Relaxed structures: Ga3AlSb4

In Ga3AlSb4, one Sb atom in 16 (site 1 of 4) was replaced by Ge, As or Se. All runs used one cell of 32 atoms, in which the atoms and the lattice relaxed.

Ge substituting for Sb (site 1 of 4) in Ga3AlSb4 (P3m1), 1 in 16, relaxed in r2SCAN (VASP):
{"group": "P3m1", "cell": {"a": 8.616, "c": 14.249}, "sites": [["Al", "1a", 0, 0, 0.7502], ["Al", "3d", 0.5006, 0.0011, 0.7486], ["Ga", "1a", 0, 0, 0.2639], ["Ga", "1b", "1/3", "2/3", 0.0016], ["Ga", "1b", "1/3", "2/3", 0.4974], ["Ga", "3d", 0.3125, 0.1562, 0.4954], ["Ga", "3d", 0.333, 0.1665, 0.0029], ["Ga", "3d", 0.5005, 0.0011, 0.252], ["Ge", "1a", 0, 0, 0.4366], ["Sb", "1a", 0, 0, 0.938], ["Sb", "1b", "1/3", "2/3", 0.1878], ["Sb", "1b", "1/3", "2/3", 0.6847], ["Sb", "3d", 0.3294, 0.1647, 0.1891], ["Sb", "3d", 0.3322, 0.1661, 0.6832], ["Sb", "3d", 0.5003, 0.0006, 0.9373], ["Sb", "3d", 0.5018, 0.0036, 0.4378]]}

Ge substituting for Sb (site 1 of 4) in Ga3AlSb4 (P3m1), 1 in 16, relaxed in PBE (VASP):
{"group": "P3m1", "cell": {"a": 8.718, "c": 14.397}, "sites": [["Al", "1a", 0, 0, 0.7501], ["Al", "3d", 0.5004, 0.0009, 0.7485], ["Ga", "1a", 0, 0, 0.2637], ["Ga", "1b", "1/3", "2/3", 0.0012], ["Ga", "1b", "1/3", "2/3", 0.4972], ["Ga", "3d", 0.3126, 0.1563, 0.4959], ["Ga", "3d", 0.3331, 0.1666, 0.0024], ["Ga", "3d", 0.5006, 0.0012, 0.2519], ["Ge", "1a", 0, 0, 0.4369], ["Sb", "1a", 0, 0, 0.9375], ["Sb", "1b", "1/3", "2/3", 0.1878], ["Sb", "1b", "1/3", "2/3", 0.685], ["Sb", "3d", 0.3293, 0.1647, 0.1889], ["Sb", "3d", 0.3323, 0.1662, 0.684], ["Sb", "3d", 0.5002, 0.0005, 0.9367], ["Sb", "3d", 0.502, 0.004, 0.4382]]}

As substituting for Sb (site 1 of 4) in Ga3AlSb4 (P3m1), 1 in 16, relaxed in r2SCAN (VASP):
{"group": "P3m1", "cell": {"a": 8.631, "c": 14.217}, "sites": [["Al", "1a", 0, 0, 0.7508], ["Al", "3d", 0.5007, 0.0014, 0.7487], ["As", "1a", 0, 0, 0.4376], ["Ga", "1a", 0, 0, 0.2606], ["Ga", "1b", "1/3", "2/3", 0.4995], ["Ga", "1b", "1/3", "2/3", 0.999], ["Ga", "3d", 0.0011, 0.5006, 0.25], ["Ga", "3d", 0.3202, 0.1601, 0.4961], ["Ga", "3d", 0.3321, 0.166, 0.0031], ["Sb", "1a", 0, 0, 0.9387], ["Sb", "1b", "1/3", "2/3", 0.1858], ["Sb", "1b", "1/3", "2/3", 0.6867], ["Sb", "3d", 0.0007, 0.5004, 0.4365], ["Sb", "3d", 0.3307, 0.1654, 0.1905], ["Sb", "3d", 0.331, 0.1655, 0.684], ["Sb", "3d", 0.5009, 0.0018, 0.9379]]}

As substituting for Sb (site 1 of 4) in Ga3AlSb4 (P3m1), 1 in 16, relaxed in PBE (VASP):
{"group": "P3m1", "cell": {"a": 8.739, "c": 14.37}, "sites": [["Al", "1a", 0, 0, 0.7506], ["Al", "3d", 0.5007, 0.0014, 0.7485], ["As", "1a", 0, 0, 0.4381], ["Ga", "1a", 0, 0, 0.2606], ["Ga", "1b", "1/3", "2/3", 0.4999], ["Ga", "1b", "1/3", "2/3", 0.9987], ["Ga", "3d", 0.001, 0.5005, 0.2503], ["Ga", "3d", 0.3203, 0.1602, 0.4963], ["Ga", "3d", 0.3321, 0.1661, 0.0024], ["Sb", "1a", 0, 0, 0.938], ["Sb", "1b", "1/3", "2/3", 0.1858], ["Sb", "1b", "1/3", "2/3", 0.6873], ["Sb", "3d", 0.0006, 0.5003, 0.437], ["Sb", "3d", 0.3308, 0.1654, 0.1902], ["Sb", "3d", 0.3311, 0.1655, 0.6847], ["Sb", "3d", 0.5009, 0.0017, 0.9373]]}

Se substituting for Sb (site 1 of 4) in Ga3AlSb4 (P3m1), 1 in 16, relaxed in r2SCAN (VASP):
{"group": "P3m1", "cell": {"a": 8.681, "c": 14.204}, "sites": [["Al", "1a", 0, 0, 0.7507], ["Al", "3d", 0.5006, 0.0013, 0.7491], ["Ga", "1a", 0, 0, 0.253], ["Ga", "1b", "1/3", "2/3", 0.501], ["Ga", "1b", "1/3", "2/3", 0.9992], ["Ga", "3d", 0.0021, 0.501, 0.2493], ["Ga", "3d", 0.3314, 0.1657, 0.4973], ["Ga", "3d", 0.3327, 0.1663, 0.0024], ["Sb", "1a", 0, 0, 0.9392], ["Sb", "1b", "1/3", "2/3", 0.1862], ["Sb", "1b", "1/3", "2/3", 0.6881], ["Sb", "3d", 0.0022, 0.5011, 0.4362], ["Sb", "3d", 0.3315, 0.1658, 0.6852], ["Sb", "3d", 0.3331, 0.1666, 0.1908], ["Sb", "3d", 0.5005, 0.001, 0.9383], ["Se", "1a", 0, 0, 0.4359]]}

Se substituting for Sb (site 1 of 4) in Ga3AlSb4 (P3m1), 1 in 16, relaxed in PBE (VASP):
{"group": "P3m1", "cell": {"a": 8.799, "c": 14.335}, "sites": [["Al", "1a", 0, 0, 0.7509], ["Al", "3d", 0.5006, 0.0011, 0.7495], ["Ga", "1a", 0, 0, 0.2519], ["Ga", "1b", "1/3", "2/3", 0.5018], ["Ga", "1b", "1/3", "2/3", 0.9977], ["Ga", "3d", 0.0023, 0.5012, 0.2484], ["Ga", "3d", 0.3323, 0.1662, 0.0012], ["Ga", "3d", 0.3325, 0.1663, 0.4979], ["Sb", "1a", 0, 0, 0.9392], ["Sb", "1b", "1/3", "2/3", 0.1855], ["Sb", "1b", "1/3", "2/3", 0.6895], ["Sb", "3d", 0.003, 0.5015, 0.436], ["Sb", "3d", 0.3315, 0.1658, 0.6865], ["Sb", "3d", 0.3336, 0.1668, 0.1905], ["Sb", "3d", 0.5006, 0.0012, 0.9384], ["Se", "1a", 0, 0, 0.4371]]}
